Relaxed structures: MgLa2Zn3Al4

One point defect at a time was put into MgLa2Zn3Al4: Mg-on-Al antisite (site 2 of 3); Mg-on-La antisite; Zn interstitial. The perfect cell has 30 atoms. Its lattice was held, and the atoms relaxed.

A neutral Mg-on-Al antisite (site 2 of 3) in MgLa2Zn3Al4 (P-4m2), 30-atom cell, relaxed in r2SCAN:
{"group": "C222", "cell": {"a": 6.14, "b": 18.421, "c": 11.034}, "sites": [["Al", "2c", 0, 0.5, 0.5], ["Al", "4h", 0, 0.167, 0.5], ["Al", "4h", 0, 0.3322, 0.5], ["Al", "4k", 0.25, 0.25, 0.1429], ["Al", "8l", 0.2487, 0.083, 0.8559], ["La", "4k", 0.25, 0.25, 0.7442], ["La", "8l", 0.2487, 0.4156, 0.2552], ["Mg", "2a", 0, 0, 0], ["Mg", "2d", 0, 0, 0.5], ["Mg", "4g", 0, 0.3337, 0], ["Zn", "2b", 0, 0.5, 0], ["Zn", "4g", 0, 0.1663, 0], ["Zn", "4k", 0.25, 0.25, 0.3691], ["Zn", "8l", 0.2431, 0.4141, 0.6314]]}

A neutral Mg-on-Al antisite (site 2 of 3) in MgLa2Zn3Al4 (P-4m2), 30-atom cell, relaxed in PBEsol:
{"group": "C222", "cell": {"a": 6.085, "b": 18.255, "c": 10.953}, "sites": [["Al", "2c", 0, 0.5, 0.5], ["Al", "4h", 0, 0.1669, 0.5], ["Al", "4h", 0, 0.3321, 0.5], ["Al", "4k", 0.25, 0.25, 0.1438], ["Al", "8l", 0.2486, 0.0829, 0.855], ["La", "4k", 0.25, 0.25, 0.7433], ["La", "8l", 0.2487, 0.4156, 0.2559], ["Mg", "2a", 0, 0, 0], ["Mg", "2d", 0, 0, 0.5], ["Mg", "4g", 0, 0.3338, 0], ["Zn", "2b", 0, 0.5, 0], ["Zn", "4g", 0, 0.1664, 0], ["Zn", "4k", 0.25, 0.25, 0.369], ["Zn", "8l", 0.2432, 0.4142, 0.6314]]}

A neutral Mg-on-La antisite in MgLa2Zn3Al4 (P-4m2), 30-atom cell, relaxed in r2SCAN:
30
Lattice="4.3418 4.3418 0 -4.3418 8.6836 0 0 0 11.034" pbc="T T T"
Mg 0.014 4.345 0.002
Mg 4.328 4.338 0.002
Zn -2.171 6.513 0.039
Mg 0 8.684 0.027
Al 2.171 4.342 1.623
Al 2.197 8.625 1.616
Al -2.197 8.742 1.616
Mg 0 2.171 2.677
La 0.005 6.495 2.858
La -0.005 10.873 2.858
Zn -2.157 4.321 4.095
Zn 2.171 4.342 4.095
Zn -2.185 8.704 4.095
Al -0.006 0.02 5.517
Al 2.151 2.18 5.517
Al 0.006 4.322 5.517
Al -2.171 6.513 5.508
Al 2.191 6.504 5.517
Al 0 8.684 5.512
Zn 0 2.171 6.982
Zn -0.005 6.513 6.952
Zn 0.005 10.854 6.952
La 2.171 4.342 8.199
La -2.177 8.7 8.171
La 2.177 8.667 8.171
Al -0.032 6.528 9.438
Al 0.032 10.839 9.438
Al 0 2.171 9.455
Zn 2.149 6.493 11.015
Zn -2.149 10.874 11.015

A neutral Mg-on-La antisite in MgLa2Zn3Al4 (P-4m2), 30-atom cell, relaxed in PBEsol:
30
Lattice="4.3027 4.3027 0 -4.3029 8.6056 0 0 0 10.9528" pbc="T T T"
Zn -2.151 6.454 0.042
Mg 0 8.606 0.021
Al 2.151 4.303 1.609
Al 2.173 8.546 1.609
Al -2.173 8.665 1.609
Mg 0 2.151 2.768
La -0.001 6.438 2.84
La 0 10.773 2.84
Zn -2.139 4.283 4.062
Zn 2.151 4.303 4.059
Zn -2.164 8.625 4.062
Al -0.006 0.015 5.48
Al 2.139 2.161 5.48
Al 0.006 4.288 5.48
Al 2.164 6.444 5.48
Al -2.151 6.454 5.463
Al 0 8.606 5.468
Zn 0 2.151 6.928
Zn -0.009 6.457 6.898
Zn 0.009 10.754 6.898
La 2.151 4.303 8.131
La -2.157 8.624 8.099
La 2.157 8.587 8.099
Al 0 2.151 9.375
Al -0.039 6.469 9.352
Al 0.039 10.742 9.352
Zn 2.12 6.436 10.921
Zn -2.121 10.775 10.921
Mg 0.009 4.308 10.951
Mg 4.294 4.297 10.951

A neutral Zn interstitial in MgLa2Zn3Al4 (P-4m2), 30-atom cell, relaxed in r2SCAN (doubtful: the result may have an error that comes from the set-up or the analysis):
31
Lattice="4.3418 4.3418 0 -4.3418 8.6836 0 0 0 11.034" pbc="T T T"
Zn 2.212 6.516 0.032
Mg -4.199 8.677 0.085
Mg -0.313 4.356 0.159
Zn -2.109 10.452 0.162
Al -2.094 8.469 1.69
Al 1.999 8.611 1.718
Al 2.177 4.354 1.788
La 0.035 2.135 2.814
La -0.022 10.789 2.835
La -0.018 6.424 2.891
Zn -2.137 8.594 4.114
Zn 2.138 8.664 4.134
Zn 2.189 4.292 4.223
Al -0.074 4.286 5.501
Al -2.179 6.459 5.548
Al 2.203 6.556 5.498
Al -4.233 8.639 5.5
Al -0.005 8.642 5.547
Al -2.146 10.717 5.496
Zn 0.005 6.468 6.942
Zn 0.049 2.141 6.968
Zn 0.008 10.801 6.979
La 2.223 4.351 7.731
La -2.166 8.617 8.153
La 2.169 8.627 8.15
Al 0.081 6.369 9.431
Al 0.12 2.223 9.498
Al -0.077 10.863 9.481
Zn 2.023 3.998 10.441
Zn -2.202 6.429 11.023
Mg 0 8.573 10.979

A neutral Zn interstitial in MgLa2Zn3Al4 (P-4m2), 30-atom cell, relaxed in PBEsol (doubtful: the result may have an error that comes from the set-up or the analysis):
31
Lattice="4.3027 4.3027 0 -4.3029 8.6056 0 0 0 10.9528" pbc="T T T"
Zn 2.191 6.48 0.061
Mg -4.145 8.597 0.097
Mg -0.316 4.299 0.186
Zn -2.096 10.408 0.19
Al -2.052 8.391 1.681
Al 1.951 8.55 1.714
Al 2.157 4.29 1.779
La 0.027 2.106 2.808
La -0.021 10.697 2.832
La -0.013 6.359 2.876
Zn -2.112 8.512 4.078
Zn 2.122 8.588 4.1
Zn 2.17 4.249 4.193
Al -0.073 4.245 5.458
Al -2.155 6.399 5.508
Al 2.177 6.493 5.453
Al -4.193 8.553 5.454
Al -0.002 8.555 5.506
Al -2.128 10.615 5.451
Zn 0.043 2.113 6.911
Zn 0.006 6.405 6.894
Zn 0.009 10.696 6.921
La 2.204 4.296 7.656
La -2.146 8.534 8.098
La 2.151 8.547 8.095
Al 0.112 2.198 9.414
Al 0.099 6.282 9.355
Al -0.092 10.778 9.392
Zn 2.007 4.034 10.337
Zn -2.183 6.371 10.925
Mg -0.006 8.5 10.869
